Relaxed structures: NbAsP

The amount of W in NbAsP was varied, by putting it in place of one Nb atom in cells of 36, 18 and 12 atoms. In each cell the atoms and the lattice relaxed.

W substituting for Nb in NbAsP (C2/m), 8.33% W, relaxed in PBE (VASP):
36
Lattice="-0.8393 4.9998 -6.8131 -0.8393 -4.9998 -6.8131 -9.115 0 -0.0773" pbc="T T T"
P -7.488 0 -13.006
Nb -10.103 0 -12.416
As -9.294 -1.658 -10.481
As -9.294 1.658 -10.481
As -4.745 0 -10.434
As -6.899 -1.657 -10.047
As -2.346 0 -10.023
As -6.899 1.657 -10.047
Nb -6.103 -3.323 -8.141
Nb -1.54 -1.659 -8.102
W -6.086 0 -8.132
Nb -1.54 1.659 -8.102
Nb -6.103 3.323 -8.141
P -8.712 -3.334 -7.561
P -8.712 3.334 -7.561
P -4.169 -1.644 -7.542
P -8.677 0 -7.55
P -4.169 1.644 -7.542
P -6.646 -1.634 -6.214
P -6.646 1.634 -6.214
P -2.092 -3.331 -6.142
P -2.068 0 -6.129
P -2.092 3.331 -6.142
Nb -4.699 -3.328 -5.563
Nb -9.245 -1.665 -5.603
Nb -4.693 0 -5.562
Nb -9.245 1.665 -5.603
Nb -4.699 3.328 -5.563
As -8.445 0 -3.667
As -3.885 -1.668 -3.635
As -3.885 1.668 -3.635
As -6.056 0 -3.25
As -1.495 -1.666 -3.218
As -1.495 1.666 -3.218
Nb -0.705 0 -1.289
P -3.315 0 -0.707

W substituting for Nb in NbAsP (C2/m), 16.7% W, relaxed in PBE (VASP):
18
Lattice="4.5505 -5.0027 0.0426 4.5505 5.0027 0.0426 -3.7063 0 6.7412" pbc="T T T"
P 3.298 -3.365 0.682
P 3.319 0 0.715
P 3.298 3.365 0.682
Nb 5.26 -1.671 1.329
Nb 0.697 0 1.287
Nb 5.26 1.671 1.329
As 1.509 -1.661 3.204
As 1.509 1.661 3.204
As 6.049 0 3.259
As 3.9 -1.657 3.648
As -0.659 0 3.598
As 3.9 1.657 3.648
Nb 0.134 -1.671 5.496
W 4.696 0 5.547
Nb 0.134 1.671 5.496
P 2.067 -3.357 6.095
P 2.12 0 6.126
P 2.067 3.357 6.095

W substituting for Nb in NbAsP (C2/m), 25% W, relaxed in PBE (VASP):
12
Lattice="4.5306 1.6615 0.0411 -0.0011 6.6489 0.0012 0.838 -1.6612 6.7952" pbc="T T T"
P 3.292 3.296 0.693
P 3.277 6.676 0.679
Nb 0.687 -0.005 1.292
Nb 0.704 3.33 1.285
As 1.497 1.654 3.218
As 1.491 4.994 3.227
As 3.884 1.65 3.654
As 3.886 5 3.653
Nb 4.658 3.327 5.548
W 4.684 6.647 5.554
P 2.091 -0.019 6.118
P 2.053 3.346 6.104
